Relaxed structures: Si4CGe3

The amount of P in Si4CGe3 was varied, by putting it in place of one Si atom (site 8 of 8) in cells of 32 and 16 atoms. In each cell the atoms and the lattice relaxed.

Si4CGe3 (Pmm2), relaxed in r2SCAN:
{"group": "Pmm2", "cell": {"a": 3.718, "b": 3.72, "c": 21.225}, "sites": [["C", "1a", 0, 0, 0.3753], ["C", "1c", 0.5, 0, 0.937], ["Ge", "1b", 0, 0.5, 0.0502], ["Ge", "1b", 0, 0.5, 0.3254], ["Ge", "1c", 0.5, 0, 0.1849], ["Ge", "1c", 0.5, 0, 0.426], ["Ge", "1c", 0.5, 0, 0.6925], ["Ge", "1d", 0.5, 0.5, 0.2547], ["Si", "1a", 0, 0, 0.1172], ["Si", "1a", 0, 0, 0.6247], ["Si", "1a", 0, 0, 0.8907], ["Si", "1b", 0, 0.5, 0.5592], ["Si", "1b", 0, 0.5, 0.8253], ["Si", "1d", 0.5, 0.5, 0.494], ["Si", "1d", 0.5, 0.5, 0.7603], ["Si", "1d", 0.5, 0.5, 0.9824]]}

Si4CGe3 (Pmm2), relaxed in PBEsol:
{"group": "Pmm2", "cell": {"a": 3.703, "b": 3.717, "c": 21.197}, "sites": [["C", "1a", 0, 0, 0.3754], ["C", "1c", 0.5, 0, 0.9369], ["Ge", "1b", 0, 0.5, 0.0491], ["Ge", "1b", 0, 0.5, 0.3263], ["Ge", "1c", 0.5, 0, 0.1847], ["Ge", "1c", 0.5, 0, 0.4256], ["Ge", "1c", 0.5, 0, 0.6931], ["Ge", "1d", 0.5, 0.5, 0.2546], ["Si", "1a", 0, 0, 0.1161], ["Si", "1a", 0, 0, 0.625], ["Si", "1a", 0, 0, 0.8917], ["Si", "1b", 0, 0.5, 0.5594], ["Si", "1b", 0, 0.5, 0.8263], ["Si", "1d", 0.5, 0.5, 0.494], ["Si", "1d", 0.5, 0.5, 0.7612], ["Si", "1d", 0.5, 0.5, 0.9806]]}

Si4CGe3 (Pmm2), relaxed in r2SCAN+SOC:
{"group": "Pmm2", "cell": {"a": 3.718, "b": 3.719, "c": 21.225}, "sites": [["C", "1a", 0, 0, 0.3753], ["C", "1c", 0.5, 0, 0.937], ["Ge", "1b", 0, 0.5, 0.0502], ["Ge", "1b", 0, 0.5, 0.3253], ["Ge", "1c", 0.5, 0, 0.1849], ["Ge", "1c", 0.5, 0, 0.426], ["Ge", "1c", 0.5, 0, 0.6925], ["Ge", "1d", 0.5, 0.5, 0.2547], ["Si", "1a", 0, 0, 0.1172], ["Si", "1a", 0, 0, 0.6247], ["Si", "1a", 0, 0, 0.8907], ["Si", "1b", 0, 0.5, 0.5592], ["Si", "1b", 0, 0.5, 0.8253], ["Si", "1d", 0.5, 0.5, 0.494], ["Si", "1d", 0.5, 0.5, 0.7603], ["Si", "1d", 0.5, 0.5, 0.9824]]}

Si4CGe3 (Pmm2), relaxed in HSE12:
{"group": "Pmm2", "cell": {"a": 3.705, "b": 3.71, "c": 21.205}, "sites": [["C", "1a", 0, 0, 0.6245], ["C", "1b", 0, 0.5, 0.0632], ["Ge", "1b", 0, 0.5, 0.3076], ["Ge", "1b", 0, 0.5, 0.5745], ["Ge", "1b", 0, 0.5, 0.815], ["Ge", "1c", 0.5, 0, 0.6744], ["Ge", "1c", 0.5, 0, 0.9499], ["Ge", "1d", 0.5, 0.5, 0.7449], ["Si", "1a", 0, 0, 0.109], ["Si", "1a", 0, 0, 0.3755], ["Si", "1a", 0, 0, 0.8825], ["Si", "1c", 0.5, 0, 0.1746], ["Si", "1c", 0.5, 0, 0.441], ["Si", "1d", 0.5, 0.5, 0.0176], ["Si", "1d", 0.5, 0.5, 0.2396], ["Si", "1d", 0.5, 0.5, 0.5061]]}

Si4CGe3 (Pmm2), relaxed in HSE06:
{"group": "Pmm2", "cell": {"a": 3.713, "b": 3.716, "c": 21.237}, "sites": [["C", "1a", 0, 0, 0.6244], ["C", "1b", 0, 0.5, 0.0633], ["Ge", "1b", 0, 0.5, 0.3075], ["Ge", "1b", 0, 0.5, 0.5743], ["Ge", "1b", 0, 0.5, 0.8152], ["Ge", "1c", 0.5, 0, 0.6743], ["Ge", "1c", 0.5, 0, 0.9501], ["Ge", "1d", 0.5, 0.5, 0.745], ["Si", "1a", 0, 0, 0.109], ["Si", "1a", 0, 0, 0.3754], ["Si", "1a", 0, 0, 0.8828], ["Si", "1c", 0.5, 0, 0.1745], ["Si", "1c", 0.5, 0, 0.4409], ["Si", "1d", 0.5, 0.5, 0.0179], ["Si", "1d", 0.5, 0.5, 0.2394], ["Si", "1d", 0.5, 0.5, 0.506]]}

P substituting for Si (site 8 of 8) in Si4CGe3 (Pmm2), 6.25% P, relaxed in r2SCAN:
32
Lattice="-3.6969 3.8082 -0.0286 -3.6969 -3.8082 0.0286 3.6969 -0.1588 21.1024" pbc="T T T"
Ge -3.677 1.766 1.04
Ge -3.717 -2.042 1.069
Si -3.635 -0.128 2.456
Si -0.062 -0.128 2.456
Ge -5.545 -0.127 3.851
Ge -1.848 -0.124 3.971
Ge -1.848 1.821 5.345
Ge -1.848 -2.05 5.375
Ge -3.698 -2.008 6.892
Ge -3.696 1.8 6.863
C -3.688 -0.097 7.927
C -0.009 -0.097 7.927
Ge -5.545 -0.086 8.999
Ge -1.848 -0.09 9.005
Si -1.848 -1.982 10.44
Si -1.848 1.828 10.398
Si 0.008 -1.973 11.831
Si -0.008 1.835 11.802
Si -3.697 -0.059 13.177
Si 0 -0.059 13.177
Ge -1.848 -0.068 14.63
Ge 1.848 -0.016 14.63
Si -1.848 1.871 15.978
Si -1.848 -1.933 16.106
Si 0.051 -1.956 17.45
Si -0.051 1.852 17.421
Si -3.785 -0.04 18.782
Si 0.088 -0.04 18.782
C 1.848 0.37 19.499
C -1.848 -0.187 19.822
Si -1.848 -1.959 20.649
P -1.848 1.402 20.75

P substituting for Si (site 8 of 8) in Si4CGe3 (Pmm2), 6.25% P, relaxed in PBEsol:
32
Lattice="-3.685 3.8065 -0.0247 -3.685 -3.8065 0.0247 3.685 -0.138 21.0189" pbc="T T T"
Ge -3.696 -2.026 1.034
Ge -3.674 1.781 1.01
Si -3.619 -0.113 2.421
Si -0.066 -0.113 2.421
Ge -5.527 -0.113 3.819
Ge -1.842 -0.103 3.955
Ge -1.842 -2.04 5.346
Ge -1.842 1.842 5.324
Ge -3.685 -1.995 6.881
Ge -3.685 1.812 6.856
C -3.675 -0.086 7.895
C -0.01 -0.086 7.895
Ge -5.527 -0.073 8.953
Ge -1.842 -0.079 8.962
Si -1.842 -1.971 10.395
Si -1.842 1.838 10.354
Si 0.01 -1.967 11.787
Si -0.01 1.84 11.762
Si -3.684 -0.055 13.132
Si -0.001 -0.055 13.132
Ge -1.842 -0.066 14.591
Ge 1.842 -0.005 14.588
Si -1.842 1.877 15.935
Si -1.842 -1.93 16.069
Si 0.051 -1.958 17.408
Si -0.051 1.848 17.383
Si -3.761 -0.045 18.739
Si 0.076 -0.045 18.739
C 1.842 0.379 19.424
C -1.842 -0.168 19.728
Si -1.842 -1.927 20.544
P -1.842 1.45 20.602

P substituting for Si (site 8 of 8) in Si4CGe3 (Pmm2), 6.25% P, relaxed in HSE12:
32
Lattice="-3.6854 3.7942 -0.0269 -3.6854 -3.7942 0.0269 3.6854 -0.1489 21.0671" pbc="T T T"
Ge -3.671 1.768 1.031
Ge -3.7 -2.026 1.058
Si -3.626 -0.119 2.45
Si -0.06 -0.119 2.45
Ge -5.528 -0.122 3.844
Ge -1.843 -0.114 3.961
Ge -1.843 1.821 5.343
Ge -1.843 -2.037 5.367
Ge -3.685 -1.995 6.885
Ge -3.686 1.8 6.858
C -3.677 -0.091 7.913
C -0.008 -0.091 7.913
Ge -5.528 -0.08 8.975
Ge -1.843 -0.085 8.981
Si -1.843 -1.971 10.418
Si -1.843 1.826 10.378
Si 0.008 -1.961 11.808
Si -0.008 1.834 11.781
Si -3.684 -0.054 13.153
Si -0.001 -0.054 13.153
Ge -1.843 -0.063 14.61
Ge 1.843 -0.012 14.606
Si -1.843 1.87 15.958
Si -1.843 -1.926 16.082
Si 0.048 -1.95 17.426
Si -0.048 1.845 17.399
Si -3.758 -0.04 18.756
Si 0.073 -0.04 18.756
C 1.843 0.345 19.491
C -1.843 -0.17 19.78
Si -1.843 -1.947 20.614
P -1.843 1.419 20.702

P substituting for Si (site 8 of 8) in Si4CGe3 (Pmm2), 6.25% P, relaxed in HSE06:
32
Lattice="-3.6906 3.8038 -0.0272 -3.6906 -3.8038 0.0272 3.6906 -0.151 21.099" pbc="T T T"
Ge -3.675 1.77 1.028
Ge -3.706 -2.034 1.055
Si -3.629 -0.122 2.447
Si -0.061 -0.122 2.447
Ge -5.536 -0.123 3.846
Ge -1.845 -0.116 3.966
Ge -1.845 1.825 5.348
Ge -1.845 -2.044 5.373
Ge -3.691 -2.001 6.899
Ge -3.69 1.803 6.872
C -3.682 -0.092 7.929
C -0.008 -0.092 7.929
Ge -5.536 -0.082 8.993
Ge -1.845 -0.086 9
Si -1.845 -1.977 10.438
Si -1.845 1.83 10.397
Si 0.008 -1.967 11.83
Si -0.008 1.837 11.803
Si -3.689 -0.055 13.175
Si -0.001 -0.055 13.175
Ge -1.845 -0.065 14.636
Ge 1.845 -0.012 14.631
Si -1.845 1.874 15.984
Si -1.845 -1.931 16.111
Si -0.049 1.849 17.428
Si 0.049 -1.955 17.455
Si -3.766 -0.041 18.785
Si 0.076 -0.041 18.785
C 1.845 0.357 19.508
C -1.845 -0.174 19.808
Si -1.845 -1.949 20.637
P -1.845 1.42 20.725

P substituting for Si (site 8 of 8) in Si4CGe3 (Pmm2), 12.5% P, relaxed in r2SCAN:
16
Lattice="3.7127 0 0 0 3.7816 0 0 0 20.8919" pbc="T T T"
Ge 0 1.891 0.977
Si 0 0 2.38
Ge 1.856 0 3.818
Ge 1.856 1.891 5.283
Ge 0 1.891 6.783
C 0 0 7.821
Ge 1.856 0 8.892
Si 1.856 1.891 10.313
Si 0 1.891 11.703
Si 0 0 13.073
Ge 1.856 0 14.519
Si 1.856 1.891 15.939
Si 0 1.891 17.324
Si 0 0 18.682
C 1.856 0 19.626
P 1.856 1.891 20.449

P substituting for Si (site 8 of 8) in Si4CGe3 (Pmm2), 12.5% P, relaxed in PBEsol:
16
Lattice="3.7084 0 0 0 3.7688 0 0 0 20.8286" pbc="T T T"
Ge 0 1.884 0.947
Si 0 0 2.355
Ge 1.854 0 3.795
Ge 1.854 1.884 5.266
Ge 0 1.884 6.773
C 0 0 7.798
Ge 1.854 0 8.855
Si 1.854 1.884 10.281
Si 0 1.884 11.669
Si 0 0 13.04
Ge 1.854 0 14.489
Si 1.854 1.884 15.912
Si 0 1.884 17.295
Si 0 0 18.653
C 1.854 0 19.561
P 1.854 1.884 20.355

P substituting for Si (site 8 of 8) in Si4CGe3 (Pmm2), 12.5% P, relaxed in r2SCAN+SOC:
16
Lattice="3.7127 0 0 0 3.7815 0 0 0 20.8907" pbc="T T T"
Ge 0 1.891 0.977
Si 0 0 2.38
Ge 1.856 0 3.818
Ge 1.856 1.891 5.283
Ge 0 1.891 6.783
C 0 0 7.82
Ge 1.856 0 8.891
Si 1.856 1.891 10.312
Si 0 1.891 11.702
Si 0 0 13.072
Ge 1.856 0 14.518
Si 1.856 1.891 15.938
Si 0 1.891 17.323
Si 0 0 18.681
C 1.856 0 19.625
P 1.856 1.891 20.448

P substituting for Si (site 8 of 8) in Si4CGe3 (Pmm2), 12.5% P, relaxed in HSE12:
16
Lattice="3.6961 0 0 0 3.7721 0 0 0 20.8353" pbc="T T T"
Ge 0 1.886 0.953
Si 0 0 2.355
Ge 1.848 0 3.796
Ge 1.848 1.886 5.261
Ge 0 1.886 6.765
C 0 0 7.798
Ge 1.848 0 8.862
Si 1.848 1.886 10.285
Si 0 1.886 11.675
Si 0 0 13.041
Ge 1.848 0 14.491
Si 1.848 1.886 15.91
Si 0 1.886 17.297
Si 0 0 18.649
C 1.848 0 19.586
P 1.848 1.886 20.374

P substituting for Si (site 8 of 8) in Si4CGe3 (Pmm2), 12.5% P, relaxed in HSE06:
16
Lattice="3.7074 0 0 0 3.7749 0 0 0 20.8736" pbc="T T T"
Ge 0 1.887 0.953
Si 0 0 2.361
Ge 1.854 0 3.803
Ge 1.854 1.887 5.274
Ge 0 1.887 6.781
C 0 0 7.815
Ge 1.854 0 8.88
Si 1.854 1.887 10.307
Si 0 1.887 11.696
Si 0 0 13.066
Ge 1.854 0 14.517
Si 1.854 1.887 15.94
Si 0 1.887 17.326
Si 0 0 18.682
C 1.854 0 19.613
P 1.854 1.887 20.411
